Computed properties of In2GaAl3N6 (Pm)

The starting structure is that of InN (F-43m), with 1/2 of the In replaced by Al and 1/6 of the In replaced by Ga in one ordered arrangement.

Structure relaxed by r2SCAN in our DFT code. Relaxed separately: PBEsol (our DFT code) and the machine-learned potential PET-OMat-S.

Computing times, on virtual CPUs of a shared AMD EPYC server
Method | k-points | One run
r2SCAN (our DFT code) | 5×8×3 | 81 s on 1 CPU
r2SCAN (VASP) | 5×8×3 | not given
PBEsol (our DFT code) | 5×8×3 | 45 s on 1 CPU
MGGAC (VASP) | 5×8×3 | not given
mBJ (VASP) | 5×8×3 | not given
HSE06 (our DFT code) | 3×4×2 | 58 s on 1 CPU
revPBE0 (our DFT code) | 3×4×2 | 64 s on 1 CPU
HSE06 (VASP) | 3×4×2 | not given
PET-OMat-S | n/a | under 1 s on 1 CPU
One run is the wall time to compute the 12-atom cell from scratch, at fixed geometry with those k-points, plus any analysis of its bands, orbitals and charges, which differs between methods.

The hardness isn't simulated, but is estimated as 0.151 times the shear modulus, by Teter's empirical rule. In tests on known covalent crystals, that was typically within 20% of the measured hardness, and at times 50% off. It leaves out the hardening of real samples by alloying, dopants and other defects.

Property | r2SCAN | PBEsol | PET-OMat-S
Formation energy (eV/atom) | −0.888 | −0.772 | −0.745
Bulk modulus (GPa) | n/a | 174 | 159
Vickers hardness estimate (GPa) | n/a | 13.3 | 13.8
Shear modulus (GPa) | n/a | 88 | 92

At 0 K, PBEsol finds no imaginary vibration at the zone centre.

data_In2GaAl3N6
_symmetry_space_group_name_H-M 'Pm'
_symmetry_Int_Tables_number 6
_cell_length_a 4.598
_cell_length_b 3.235
_cell_length_c 9.782
_cell_angle_alpha 90
_cell_angle_beta 90.02
_cell_angle_gamma 90
loop_
_atom_site_label
_atom_site_fract_x
_atom_site_fract_y
_atom_site_fract_z
N1 0.7807 0.5 0.0014
N2 0.1985 0 0.1706
N3 0.7767 0.5 0.3515
N4 0.2724 0 0.4946
N5 0.7613 0.5 0.6481
N6 0.2015 0 0.8339
Al1 0.9944 0 0.0017
Al2 0.0032 0 0.3418
Al3 0.5081 0.5 0.4974
Ga1 0.0033 0 0.6564
In1 0.4997 0.5 0.1743
In2 0.5002 0.5 0.8283